Relaxed structures: FeIrB

One point defect at a time was put into FeIrB: B vacancy; C interstitial. The perfect cell has 24 atoms. Its lattice was held, and the atoms relaxed.

FeIrB (Fdd2), spin-polarized, relaxed in PBEsol:
{"group": "Fdd2", "cell": {"a": 8.446, "b": 9.725, "c": 6.521}, "sites": [["B", "16b", 0.0521, 0.2184, 0.7054], ["Fe", "16b", 0.0738, 0.112, 0.9993], ["Ir", "16b", 0.0264, 0.1362, 0.4154]]}

A neutral B vacancy in FeIrB (Fdd2), 24-atom cell, spin-polarized, relaxed in r2SCAN:
23
Lattice="4.296 -4.9949 0 4.296 4.9949 0 0 0 6.5253" pbc="T T T"
Fe 3.589 -3.78 0.024
B 2.708 -0.207 0.327
B 5.939 0.316 0.36
Ir 4.104 1.434 0.55
Ir 4.503 -1.331 0.58
Fe 7.245 -1.327 1.626
Fe 1.42 1.311 1.589
B 3.738 -2.731 2.009
Ir 2.318 -1.107 2.147
Ir 6.197 1.168 2.238
Fe 3.616 1.151 3.127
Fe 5.017 -1.24 3.239
B 6.934 -0.276 3.59
B 1.61 0.185 3.597
Ir 4.451 3.554 3.723
Ir 4.109 -3.673 3.843
Fe 2.809 -1.367 4.865
Fe 5.766 1.316 4.896
B 3.812 2.222 5.172
B 4.814 -2.244 5.254
Ir 1.995 1.128 5.407
Ir 6.647 -1.128 5.469
Fe 5.018 3.811 6.48

A neutral B vacancy in FeIrB (Fdd2), 24-atom cell, spin-polarized, relaxed in PBEsol:
23
Lattice="4.2231 -4.8627 0 4.2231 4.8627 0 0 0 6.5213" pbc="T T T"
Fe 3.584 -3.736 0.049
B 2.615 -0.258 0.305
B 5.873 0.371 0.323
Ir 4.484 -1.275 0.568
Ir 3.957 1.466 0.618
Fe 7.052 -1.295 1.612
Fe 1.432 1.265 1.618
B 3.773 -2.72 1.951
Ir 2.357 -1.112 2.169
Ir 6.023 1.165 2.244
Fe 4.837 -1.11 3.292
Fe 3.577 1.004 3.255
B 6.778 -0.312 3.523
B 1.625 0.212 3.584
Ir 4.418 3.42 3.646
Ir 4.002 -3.586 3.826
Fe 2.745 -1.355 4.903
Fe 5.709 1.348 4.928
B 3.793 2.116 5.145
B 4.673 -2.139 5.216
Ir 6.59 -1.085 5.434
Ir 1.907 1.115 5.431
Fe 4.887 3.763 6.43

A neutral C interstitial in FeIrB (Fdd2), 24-atom cell, spin-polarized, relaxed in r2SCAN:
25
Lattice="4.296 -4.9949 0 4.296 4.9949 0 0 0 6.5253" pbc="T T T"
B 2.694 -0.26 0.331
B 5.977 0.243 0.292
Ir 4.503 -1.393 0.508
Ir 4.169 1.342 0.572
Fe 7.131 -1.459 1.502
Fe 1.562 1.31 1.63
B 3.887 -2.831 1.918
B 4.858 2.797 1.888
Ir 6.358 1.111 2.139
Ir 2.387 -1.163 2.193
Fe 4.98 -1.363 3.149
Fe 3.755 1.076 3.274
B 7.036 -0.415 3.382
B 1.708 0.218 3.621
Ir 4.183 -3.703 3.811
Ir 4.505 3.586 3.775
C 5.467 0.262 3.88
Fe 2.86 -1.338 4.882
Fe 5.919 1.588 5.075
B 4.815 -2.299 5.2
Ir 6.592 -1.084 5.333
B 3.833 2.352 5.319
Ir 2.044 1.167 5.448
Fe 3.71 -3.901 6.509
Fe 5.062 3.842 6.478

A neutral C interstitial in FeIrB (Fdd2), 24-atom cell, spin-polarized, relaxed in PBEsol:
25
Lattice="4.2231 -4.8627 0 4.2231 4.8627 0 0 0 6.5213" pbc="T T T"
Fe 3.658 -3.838 0.037
B 2.609 -0.318 0.26
B 5.929 0.284 0.304
Ir 4.487 -1.364 0.502
Ir 4.047 1.301 0.587
Fe 7.027 -1.377 1.498
Fe 1.542 1.312 1.647
B 3.841 -2.799 1.905
B 4.73 2.775 1.861
Ir 2.403 -1.129 2.153
Ir 6.162 1.09 2.208
Fe 4.918 -1.308 3.144
B 6.903 -0.524 3.321
Fe 3.69 1.012 3.338
B 1.74 0.271 3.575
Ir 4.044 -3.609 3.826
Ir 4.52 3.504 3.779
C 5.333 0.251 3.954
Fe 2.823 -1.286 4.856
Fe 5.8 1.545 5.101
B 4.688 -2.177 5.152
Ir 6.551 -1.037 5.328
B 3.811 2.206 5.256
Ir 1.955 1.144 5.456
Fe 4.917 3.763 6.492
